Relaxed structures: Nb3Ga2

The amount of Si in Nb3Ga2 was varied, by putting it in place of one Ga atom in cells of 20 and 10 atoms. In each cell the atoms and the lattice relaxed.

Nb3Ga2 (P4/mbm), relaxed in PBEsol (GPAW):
{"group": "P4/mbm", "cell": {"a": 6.875, "c": 3.477}, "sites": [["Ga", "4g", 0.1267, 0.3733, 0], ["Nb", "2a", 0, 0, 0], ["Nb", "4h", 0.1751, 0.6751, 0.5]]}

Nb3Ga2 (P4/mbm), relaxed in r2SCAN (VASP):
{"group": "P4/mbm", "cell": {"a": 6.923, "c": 3.521}, "sites": [["Ga", "4g", 0.1254, 0.3746, 0], ["Nb", "2a", 0, 0, 0], ["Nb", "4h", 0.1757, 0.6757, 0.5]]}

Si substituting for Ga in Nb3Ga2 (P4/mbm), 12.5% Si, relaxed in PBEsol (GPAW):
{"group": "Imm2", "cell": {"a": 6.961, "b": 9.662, "c": 9.712}, "sites": [["Ga", "2a", 0, 0, 0.1227], ["Ga", "2a", 0, 0, 0.3771], ["Ga", "2b", 0, 0.5, 0.8773], ["Ga", "4d", 0, 0.1264, 0.7514], ["Ga", "4d", 0, 0.3719, 0.2499], ["Nb", "4c", 0.2467, 0.5, 0.428], ["Nb", "4c", 0.25, 0, 0.5751], ["Nb", "4d", 0, 0.2504, 0.9999], ["Nb", "4d", 0, 0.2522, 0.5016], ["Nb", "8e", 0.2475, 0.3276, 0.7469], ["Si", "2b", 0, 0.5, 0.6238]]}

Si substituting for Ga in Nb3Ga2 (P4/mbm), 25% Si, relaxed in PBEsol (GPAW):
10
Lattice="0 0 3.4758 6.8325 0.0342 0 0.0342 6.8325 0" pbc="T T T"
Ga 4.291 0.892 0
Ga 0.893 2.556 0
Nb 3.431 3.455 0
Ga 5.989 4.326 0
Si 2.58 5.979 0
Nb 0.056 6.83 0
Nb 2.22 1.133 1.738
Nb 5.651 2.252 1.738
Nb 1.257 4.656 1.738
Nb 4.567 5.653 1.738

Si substituting for Ga in Nb3Ga2 (P4/mbm), 25% Si, relaxed in r2SCAN (VASP):
10
Lattice="0 0 3.5238 6.875 0.0318 0 0.0318 6.875 0" pbc="T T T"
Ga 4.307 0.885 0
Ga 0.888 2.578 0
Nb 3.451 3.474 0
Ga 6.032 4.341 0
Si 2.604 6.025 0
Nb 0.052 6.873 0
Nb 2.231 1.149 1.762
Nb 5.681 2.259 1.762
Nb 1.265 4.687 1.762
Nb 4.602 5.685 1.762
